Relaxed structures: Ga5P2As3

A uniaxial stress strained Ga5P2As3 along [010]. Positive strain is tensile. Indices refer to the conventional cell of the ordered crystal (Imm2). On the cubic axes of the simpler crystal in which P and As aren't told apart, [010] is of the type <110>. The atoms and the rest of the lattice relaxed, so that the only stress is the imposed one.

Ga5P2As3 (Imm2), -2% uniaxial strain along [010], relaxed in PBEsol (VASP):
{"group": "Imm2", "cell": {"a": 3.943, "b": 19.295, "c": 5.612}, "sites": [["As", "2a", 0, 0, 0.7492], ["As", "4d", 0, 0.2001, 0.7487], ["Ga", "2b", 0, 0.5, 0.9941], ["Ga", "4d", 0, 0.1002, 0.0119], ["Ga", "4d", 0, 0.3038, 0.9949], ["P", "4d", 0, 0.4016, 0.7478]]}

Ga5P2As3 (Imm2), -1% uniaxial strain along [010], relaxed in PBEsol (VASP):
{"group": "Imm2", "cell": {"a": 3.942, "b": 19.492, "c": 5.588}, "sites": [["As", "2a", 0, 0, 0.2501], ["As", "4d", 0, 0.2001, 0.2505], ["Ga", "2b", 0, 0.5, 0.0067], ["Ga", "4d", 0, 0.1002, 0.9889], ["Ga", "4d", 0, 0.3038, 0.0058], ["P", "4d", 0, 0.4016, 0.2515]]}

Ga5P2As3 (Imm2), +1% uniaxial strain along [010], relaxed in PBEsol (VASP):
{"group": "Imm2", "cell": {"a": 3.941, "b": 19.886, "c": 5.539}, "sites": [["As", "2a", 0, 0, 0.2488], ["As", "4d", 0, 0.2001, 0.2489], ["Ga", "2b", 0, 0.5, 0.0082], ["Ga", "4d", 0, 0.1001, 0.9903], ["Ga", "4d", 0, 0.3038, 0.0071], ["P", "4d", 0, 0.4016, 0.2501]]}

Ga5P2As3 (Imm2), +2% uniaxial strain along [010], relaxed in PBEsol (VASP):
{"group": "Imm2", "cell": {"a": 3.94, "b": 20.083, "c": 5.514}, "sites": [["As", "2a", 0, 0, 0.2481], ["As", "4d", 0, 0.2002, 0.2482], ["Ga", "2b", 0, 0.5, 0.0089], ["Ga", "4d", 0, 0.1001, 0.991], ["Ga", "4d", 0, 0.3038, 0.0078], ["P", "4d", 0, 0.4016, 0.2495]]}

Ga5P2As3 (Imm2), +2% uniaxial strain along [010], other dimensions held, relaxed in PBEsol (VASP):
{"group": "Imm2", "cell": {"a": 3.942, "b": 20.083, "c": 5.565}, "sites": [["As", "2b", 0, 0.5, 0.2482], ["As", "4d", 0, 0.2999, 0.2483], ["Ga", "2a", 0, 0, 0.0088], ["Ga", "4d", 0, 0.1962, 0.0077], ["Ga", "4d", 0, 0.3999, 0.991], ["P", "4d", 0, 0.0985, 0.2495]]}
